Relaxed structures: Sr2SnZrO6

In Sr2SnZrO6, a fraction x of the Sr atoms was replaced by Mg. Every composition used one cell of 10 atoms with 2 of these sites, and the atoms and the lattice relaxed.

SrMgSnZrO6 (I-4), unstable to distortion according to a learned potential, relaxed in PBEsol (Quantum ESPRESSO):
{"group": "I-4", "cell": {"a": 5.586, "c": 8.08}, "sites": [["Mg", "2c", 0, 0.5, 0.25], ["O", "4e", 0, 0, 0.2512], ["O", "8g", 0.1711, 0.6731, 0.4685], ["Sn", "2b", 0, 0, 0.5], ["Sr", "2d", 0, 0.5, 0.75], ["Zr", "2a", 0, 0, 0]]}
